Relaxed structures: Cs2TeO3

In Cs2TeO3, every Cs atom was replaced by Li, Na, K or Rb. Each began in the structure of Cs2TeO3, and the atoms and the lattice relaxed within its symmetry.

Cs2TeO3 (P321), relaxed in r2SCAN:
{"group": "P321", "cell": {"a": 6.797, "c": 7.989}, "sites": [["Cs", "1a", 0, 0, 0], ["Cs", "1b", 0, 0, 0.5], ["Cs", "2d", "1/3", "2/3", 0.1359], ["O", "6g", 0.1437, 0.3913, 0.7679], ["Te", "2d", "1/3", "2/3", 0.6627]]}

Cs2TeO3 (P321), relaxed in r2SCAN+D3(BJ):
{"group": "P321", "cell": {"a": 6.752, "c": 7.905}, "sites": [["Cs", "1a", 0, 0, 0], ["Cs", "1b", 0, 0, 0.5], ["Cs", "2d", "1/3", "2/3", 0.1353], ["O", "6g", 0.1413, 0.3905, 0.766], ["Te", "2d", "1/3", "2/3", 0.6591]]}

Li2TeO3 (P321), unstable to distortion according to a learned potential, relaxed in PBEsol:
{"group": "P321", "cell": {"a": 5.282, "c": 6.274}, "sites": [["Li", "1a", 0, 0, 0], ["Li", "1b", 0, 0, 0.5], ["Li", "2d", "1/3", "2/3", 0.1503], ["O", "6g", 0.0291, 0.3331, 0.7705], ["Te", "2d", "1/3", "2/3", 0.6398]]}

Li2TeO3 (P321), unstable to distortion according to a learned potential, relaxed in r2SCAN+D3(BJ):
{"group": "P321", "cell": {"a": 5.254, "c": 6.281}, "sites": [["Li", "1a", 0, 0, 0], ["Li", "1b", 0, 0, 0.5], ["Li", "2d", "1/3", "2/3", 0.1483], ["O", "6g", 0.0301, 0.3337, 0.7735], ["Te", "2d", "1/3", "2/3", 0.644]]}

Na2TeO3 (P321), unstable to distortion according to a learned potential, relaxed in r2SCAN:
{"group": "P321", "cell": {"a": 5.736, "c": 6.482}, "sites": [["Na", "1a", 0, 0, 0], ["Na", "1b", 0, 0, 0.5], ["Na", "2d", "1/3", "2/3", 0.1133], ["O", "6g", 0.0755, 0.3574, 0.7672], ["Te", "2d", "1/3", "2/3", 0.6331]]}

Na2TeO3 (P321), unstable to distortion according to a learned potential, relaxed in r2SCAN+D3(BJ):
{"group": "P321", "cell": {"a": 5.693, "c": 6.402}, "sites": [["Na", "1a", 0, 0, 0], ["Na", "1b", 0, 0, 0.5], ["Na", "2d", "1/3", "2/3", 0.1106], ["O", "6g", 0.0742, 0.3561, 0.7664], ["Te", "2d", "1/3", "2/3", 0.6296]]}

K2TeO3 (P321), relaxed in PBEsol:
{"group": "P321", "cell": {"a": 6.257, "c": 7.09}, "sites": [["K", "1a", 0, 0, 0], ["K", "1b", 0, 0, 0.5], ["K", "2d", "1/3", "2/3", 0.1219], ["O", "6g", 0.1048, 0.3755, 0.7637], ["Te", "2d", "1/3", "2/3", 0.6426]]}

K2TeO3 (P321), relaxed in r2SCAN+D3(BJ):
{"group": "P321", "cell": {"a": 6.225, "c": 7.043}, "sites": [["K", "1a", 0, 0, 0], ["K", "1b", 0, 0, 0.5], ["K", "2d", "1/3", "2/3", 0.1201], ["O", "6g", 0.108, 0.3758, 0.763], ["Te", "2d", "1/3", "2/3", 0.6404]]}

Rb2TeO3 (P321), relaxed in r2SCAN:
{"group": "P321", "cell": {"a": 6.515, "c": 7.501}, "sites": [["O", "6g", 0.1254, 0.3838, 0.7657], ["Rb", "1a", 0, 0, 0], ["Rb", "1b", 0, 0, 0.5], ["Rb", "2d", "1/3", "2/3", 0.1284], ["Te", "2d", "1/3", "2/3", 0.6525]]}

Rb2TeO3 (P321), relaxed in PBEsol:
{"group": "P321", "cell": {"a": 6.491, "c": 7.441}, "sites": [["O", "6g", 0.119, 0.3822, 0.7654], ["Rb", "1a", 0, 0, 0], ["Rb", "1b", 0, 0, 0.5], ["Rb", "2d", "1/3", "2/3", 0.1284], ["Te", "2d", "1/3", "2/3", 0.6514]]}

Rb2TeO3 (P321), relaxed in r2SCAN+D3(BJ):
{"group": "P321", "cell": {"a": 6.469, "c": 7.414}, "sites": [["O", "6g", 0.123, 0.383, 0.7639], ["Rb", "1a", 0, 0, 0], ["Rb", "1b", 0, 0, 0.5], ["Rb", "2d", "1/3", "2/3", 0.1271], ["Te", "2d", "1/3", "2/3", 0.6487]]}

Rb2TeO3 (P321), held on the lattice of Cs2TeO3, relaxed in r2SCAN:
{"group": "P321", "cell": {"a": 6.797, "c": 7.99}, "sites": [["O", "6g", 0.1372, 0.3909, 0.7779], ["Rb", "1a", 0, 0, 0], ["Rb", "1b", 0, 0, 0.5], ["Rb", "2d", "1/3", "2/3", 0.1274], ["Te", "2d", "1/3", "2/3", 0.674]]}

Rb2TeO3 (P321), held on the lattice of Cs2TeO3, relaxed in PBEsol:
{"group": "P321", "cell": {"a": 6.751, "c": 7.877}, "sites": [["O", "6g", 0.1291, 0.3888, 0.7765], ["Rb", "1a", 0, 0, 0], ["Rb", "1b", 0, 0, 0.5], ["Rb", "2d", "1/3", "2/3", 0.1285], ["Te", "2d", "1/3", "2/3", 0.6715]]}

Rb2TeO3 (P321), held on the lattice of Cs2TeO3, relaxed in r2SCAN+D3(BJ):
{"group": "P321", "cell": {"a": 6.752, "c": 7.905}, "sites": [["O", "6g", 0.1355, 0.3895, 0.7754], ["Rb", "1a", 0, 0, 0], ["Rb", "1b", 0, 0, 0.5], ["Rb", "2d", "1/3", "2/3", 0.1286], ["Te", "2d", "1/3", "2/3", 0.6702]]}
